Relaxed structures: Ga4NP3

In Ga4NP3, every P atom was replaced by As or Sb. Each began in the structure of Ga4NP3, and the atoms and the lattice relaxed within its symmetry.

Ga4NP3 (P3m1), relaxed in r2SCAN (VASP):
{"group": "P3m1", "cell": {"a": 3.697, "c": 12.146}, "sites": [["Ga", "1b", "1/3", "2/3", 0.0239], ["Ga", "1b", "1/3", "2/3", 0.4928], ["Ga", "1c", "2/3", "1/3", 0.2283], ["Ga", "1c", "2/3", "1/3", 0.7575], ["N", "1b", "1/3", "2/3", 0.1854], ["P", "1b", "1/3", "2/3", 0.6866], ["P", "1c", "2/3", "1/3", 0.4226], ["P", "1c", "2/3", "1/3", 0.951]]}

Ga4NP3 (P3m1), relaxed in PBEsol (Quantum ESPRESSO):
{"group": "P3m1", "cell": {"a": 3.685, "c": 12.128}, "sites": [["Ga", "1b", "1/3", "2/3", 0.0245], ["Ga", "1b", "1/3", "2/3", 0.4928], ["Ga", "1c", "2/3", "1/3", 0.2275], ["Ga", "1c", "2/3", "1/3", 0.7579], ["N", "1b", "1/3", "2/3", 0.1858], ["P", "1b", "1/3", "2/3", 0.6864], ["P", "1c", "2/3", "1/3", 0.4221], ["P", "1c", "2/3", "1/3", 0.9509]]}

Ga4NAs3 (P3m1), unstable to distortion according to a learned potential, relaxed in r2SCAN (VASP):
{"group": "P3m1", "cell": {"a": 3.822, "c": 12.542}, "sites": [["As", "1b", "1/3", "2/3", 0.6865], ["As", "1c", "2/3", "1/3", 0.4198], ["As", "1c", "2/3", "1/3", 0.9534], ["Ga", "1b", "1/3", "2/3", 0.0292], ["Ga", "1b", "1/3", "2/3", 0.4913], ["Ga", "1c", "2/3", "1/3", 0.2238], ["Ga", "1c", "2/3", "1/3", 0.7591], ["N", "1b", "1/3", "2/3", 0.1849]]}

Ga4NSb3 (P3m1), unstable to distortion according to a learned potential, relaxed in r2SCAN (VASP):
{"group": "P3m1", "cell": {"a": 4.096, "c": 13.47}, "sites": [["Ga", "1b", "1/3", "2/3", 0.0401], ["Ga", "1b", "1/3", "2/3", 0.4892], ["Ga", "1c", "2/3", "1/3", 0.2156], ["Ga", "1c", "2/3", "1/3", 0.7622], ["N", "1b", "1/3", "2/3", 0.1834], ["Sb", "1b", "1/3", "2/3", 0.6859], ["Sb", "1c", "2/3", "1/3", 0.4147], ["Sb", "1c", "2/3", "1/3", 0.9569]]}

Ga4NSb3 (P3m1), unstable to distortion according to a learned potential, relaxed in PBEsol (Quantum ESPRESSO):
{"group": "P3m1", "cell": {"a": 4.06, "c": 13.471}, "sites": [["Ga", "1b", "1/3", "2/3", 0.0417], ["Ga", "1b", "1/3", "2/3", 0.4897], ["Ga", "1c", "2/3", "1/3", 0.2141], ["Ga", "1c", "2/3", "1/3", 0.7629], ["N", "1b", "1/3", "2/3", 0.1844], ["Sb", "1b", "1/3", "2/3", 0.6852], ["Sb", "1c", "2/3", "1/3", 0.4132], ["Sb", "1c", "2/3", "1/3", 0.9567]]}

Ga4NAs3 (P3m1), held on the lattice of Ga4NP3, relaxed in r2SCAN (VASP):
{"group": "P3m1", "cell": {"a": 3.696, "c": 12.148}, "sites": [["As", "1b", "1/3", "2/3", 0.6853], ["As", "1c", "2/3", "1/3", 0.4182], ["As", "1c", "2/3", "1/3", 0.9528], ["Ga", "1b", "1/3", "2/3", 0.03], ["Ga", "1b", "1/3", "2/3", 0.4913], ["Ga", "1c", "2/3", "1/3", 0.2231], ["Ga", "1c", "2/3", "1/3", 0.7594], ["N", "1b", "1/3", "2/3", 0.1879]]}

Ga4NAs3 (P3m1), held on the lattice of Ga4NP3, relaxed in PBEsol (Quantum ESPRESSO):
{"group": "P3m1", "cell": {"a": 3.686, "c": 12.122}, "sites": [["As", "1b", "1/3", "2/3", 0.685], ["As", "1c", "2/3", "1/3", 0.4172], ["As", "1c", "2/3", "1/3", 0.953], ["Ga", "1b", "1/3", "2/3", 0.0311], ["Ga", "1b", "1/3", "2/3", 0.4911], ["Ga", "1c", "2/3", "1/3", 0.2218], ["Ga", "1c", "2/3", "1/3", 0.7599], ["N", "1b", "1/3", "2/3", 0.1889]]}
